Relaxed structures: NbMo6

Films of NbMo6 with (0001) faces were cut to different thicknesses. Each has the bulk's composition, and bare surfaces. Indices refer to the conventional cell of the ordered crystal (R-3m). On the cubic axes of the simpler crystal in which Nb and Mo aren't told apart, (0001) is of the type {111}. The in-plane lattice was held at the bulk's, and all atoms relaxed.

The (0001) surface of NbMo6 (R-3m), 6.4 Å film, relaxed in r2SCAN (VASP):
7
Lattice="4.4867 0 0 -2.2433 3.8856 0 0 0 18.4876" pbc="T T F"
Mo 2.243 1.295 6.687
Mo 0 2.59 7.504
Mo 0 0 8.241
Nb 2.243 1.295 9.244
Mo 0 2.59 10.246
Mo 0 0 10.983
Mo 2.243 1.295 11.801

The (0001) surface of NbMo6 (R-3m), 6.4 Å film, relaxed in PBEsol (Quantum ESPRESSO):
7
Lattice="4.4479 0 0 -2.224 3.852 0 0 0 18.4876" pbc="T T F"
Mo 2.224 1.284 6.706
Mo 0 2.568 7.515
Mo 0 0 8.238
Nb 2.224 1.284 9.244
Mo 0 2.568 10.25
Mo 0 0 10.973
Mo 2.224 1.284 11.781

The (0001) surface of NbMo6 (R-3m), 12.7 Å film, relaxed in r2SCAN (VASP):
14
Lattice="4.4867 0 0 -2.2433 3.8856 0 0 0 24.8456" pbc="T T F"
Mo 2.243 1.295 6.702
Mo 0 2.59 7.461
Mo 0 0 8.201
Nb 2.243 1.295 9.213
Mo 0 2.59 10.133
Mo 0 0 11.054
Mo 2.243 1.295 11.973
Mo 0 2.59 12.872
Mo 0 0 13.791
Mo 2.243 1.295 14.712
Nb 0 2.59 15.633
Mo 0 0 16.645
Mo 2.243 1.295 17.385
Mo 0 2.59 18.144

The (0001) surface of NbMo6 (R-3m), 12.7 Å film, relaxed in PBEsol (Quantum ESPRESSO):
14
Lattice="4.4479 0 0 -2.224 3.852 0 0 0 24.8456" pbc="T T F"
Mo 2.224 1.284 6.752
Mo 0 2.568 7.494
Mo 0 0 8.228
Nb 2.224 1.284 9.25
Mo 0 2.568 10.153
Mo 0 0 11.072
Mo 2.224 1.284 11.973
Mo 0 2.568 12.873
Mo 0 0 13.774
Mo 2.224 1.284 14.692
Nb 0 2.568 15.595
Mo 0 0 16.618
Mo 2.224 1.284 17.352
Mo 0 2.568 18.093

The (0001) surface of NbMo6 (R-3m), 19.1 Å film, relaxed in r2SCAN (VASP):
21
Lattice="4.4867 0 0 -2.2433 3.8856 0 0 0 31.2037" pbc="T T F"
Mo 2.243 1.295 6.687
Mo 0 2.59 7.454
Mo 0 0 8.183
Nb 2.243 1.295 9.194
Mo 0 2.59 10.131
Mo 0 0 11.033
Mo 2.243 1.295 11.968
Mo 0 2.59 12.841
Mo 0 0 13.77
Mo 2.243 1.295 14.673
Nb 0 2.59 15.602
Mo 0 0 16.531
Mo 2.243 1.295 17.434
Mo 0 2.59 18.363
Mo 0 0 19.236
Mo 2.243 1.295 20.17
Mo 0 2.59 21.073
Nb 0 0 22.01
Mo 2.243 1.295 23.021
Mo 0 2.59 23.75
Mo 0 0 24.516

The (0001) surface of NbMo6 (R-3m), 19.1 Å film, relaxed in PBEsol (Quantum ESPRESSO):
21
Lattice="4.4479 0 0 -2.224 3.852 0 0 0 31.2037" pbc="T T F"
Mo 2.224 1.284 6.752
Mo 0 2.568 7.506
Mo 0 0 8.23
Nb 2.224 1.284 9.245
Mo 0 2.568 10.168
Mo 0 0 11.067
Mo 2.224 1.284 11.99
Mo 0 2.568 12.861
Mo 0 0 13.779
Mo 2.224 1.284 14.679
Nb 0 2.568 15.602
Mo 0 0 16.525
Mo 2.224 1.284 17.425
Mo 0 2.568 18.342
Mo 0 0 19.214
Mo 2.224 1.284 20.137
Mo 0 2.568 21.036
Nb 0 0 21.959
Mo 2.224 1.284 22.973
Mo 0 2.568 23.698
Mo 0 0 24.452
